Relaxed structures: MgNbPt2

Films of MgNbPt2 with (110) faces were cut to different thicknesses. Each has the bulk's composition, and bare surfaces. The in-plane lattice was held at the bulk's, and all atoms relaxed.

The (110) surface of MgNbPt2 (P4/mmm), 4.0 Å film, relaxed in r2SCAN:
8
Lattice="7.6406 0 0 0 4.0705 0 0 0 15.0214" pbc="T T F"
Mg 0 2.035 6.344
Pt 1.932 0 6.565
Pt 5.708 0 6.565
Nb 3.82 2.035 6.571
Nb 3.82 0 8.45
Pt 1.932 2.035 8.457
Pt 5.708 2.035 8.457
Mg 0 0 8.677

The (110) surface of MgNbPt2 (P4/mmm), 4.0 Å film, relaxed in PBEsol:
8
Lattice="7.6457 0 0 0 4.0429 0 0 0 15.0214" pbc="T T F"
Mg 0 2.021 6.343
Pt 1.953 0 6.572
Pt 5.692 0 6.572
Nb 3.823 2.021 6.574
Nb 3.823 0 8.447
Pt 1.953 2.021 8.45
Pt 5.692 2.021 8.45
Mg 0 0 8.679

The (110) surface of MgNbPt2 (P4/mmm), 6.1 Å film, relaxed in r2SCAN:
12
Lattice="7.6406 0 0 0 4.0705 0 0 0 17.0428" pbc="T T F"
Mg 0 2.035 6.18
Pt 1.963 0 6.539
Pt 5.677 0 6.539
Nb 3.82 2.035 6.577
Mg 0 0 8.521
Nb 3.82 0 8.521
Pt 1.868 2.035 8.521
Pt 5.773 2.035 8.521
Pt 1.963 0 10.504
Pt 5.677 0 10.504
Nb 3.82 2.035 10.466
Mg 0 2.035 10.863

The (110) surface of MgNbPt2 (P4/mmm), 6.1 Å film, relaxed in PBEsol:
12
Lattice="7.6457 0 0 0 4.0429 0 0 0 17.0428" pbc="T T F"
Mg 0 2.021 6.177
Pt 1.972 0 6.554
Pt 5.673 0 6.554
Nb 3.823 2.021 6.582
Mg 0 0 8.521
Nb 3.823 0 8.521
Pt 1.898 2.021 8.521
Pt 5.748 2.021 8.521
Pt 1.972 0 10.489
Pt 5.673 0 10.489
Nb 3.823 2.021 10.461
Mg 0 2.021 10.866

The (110) surface of MgNbPt2 (P4/mmm), 8.1 Å film, relaxed in r2SCAN:
16
Lattice="7.6406 0 0 0 4.0705 0 0 0 19.0642" pbc="T T F"
Mg 0 2.035 6.106
Pt 1.996 0 6.507
Pt 5.644 0 6.507
Nb 3.82 2.035 6.594
Mg 0 0 8.393
Pt 1.847 2.035 8.501
Pt 5.794 2.035 8.501
Nb 3.82 0 8.581
Nb 3.82 2.035 10.483
Pt 1.847 0 10.563
Pt 5.794 0 10.563
Mg 0 2.035 10.671
Nb 3.82 0 12.47
Pt 1.996 2.035 12.558
Pt 5.644 2.035 12.558
Mg 0 0 12.958

The (110) surface of MgNbPt2 (P4/mmm), 8.1 Å film, relaxed in PBEsol:
16
Lattice="7.6457 0 0 0 4.0429 0 0 0 19.0642" pbc="T T F"
Mg 0 2.021 6.112
Pt 2.003 0 6.529
Pt 5.643 0 6.529
Nb 3.823 2.021 6.606
Mg 0 0 8.403
Pt 1.873 2.021 8.509
Pt 5.772 2.021 8.509
Nb 3.823 0 8.583
Nb 3.823 2.021 10.481
Pt 1.873 0 10.555
Pt 5.772 0 10.555
Mg 0 2.021 10.661
Nb 3.823 0 12.458
Pt 2.003 2.021 12.535
Pt 5.643 2.021 12.535
Mg 0 0 12.952

The (110) surface of MgNbPt2 (P4/mmm), 10.1 Å film, relaxed in r2SCAN:
20
Lattice="7.6406 0 0 0 4.0705 0 0 0 21.0856" pbc="T T F"
Mg 0 2.035 6.135
Pt 1.987 0 6.524
Pt 5.653 0 6.524
Nb 3.82 2.035 6.575
Mg 0 0 8.377
Nb 3.82 0 8.547
Pt 1.875 2.035 8.493
Pt 5.766 2.035 8.493
Pt 1.844 0 10.543
Pt 5.796 0 10.543
Mg 0 2.035 10.543
Nb 3.82 2.035 10.543
Nb 3.82 0 12.538
Pt 1.875 2.035 12.592
Pt 5.766 2.035 12.592
Mg 0 0 12.709
Nb 3.82 2.035 14.51
Pt 1.987 0 14.562
Pt 5.653 0 14.562
Mg 0 2.035 14.95

The (110) surface of MgNbPt2 (P4/mmm), 10.1 Å film, relaxed in PBEsol:
20
Lattice="7.6457 0 0 0 4.0429 0 0 0 21.0856" pbc="T T F"
Mg 0 2.021 6.146
Pt 1.995 0 6.552
Pt 5.651 0 6.552
Nb 3.823 2.021 6.601
Mg 0 0 8.392
Pt 1.897 2.021 8.508
Pt 5.749 2.021 8.508
Nb 3.823 0 8.561
Pt 1.863 0 10.543
Pt 5.783 0 10.543
Mg 0 2.021 10.543
Nb 3.823 2.021 10.543
Nb 3.823 0 12.525
Pt 1.897 2.021 12.577
Pt 5.749 2.021 12.577
Mg 0 0 12.694
Pt 1.995 0 14.534
Pt 5.651 0 14.534
Nb 3.823 2.021 14.485
Mg 0 2.021 14.94
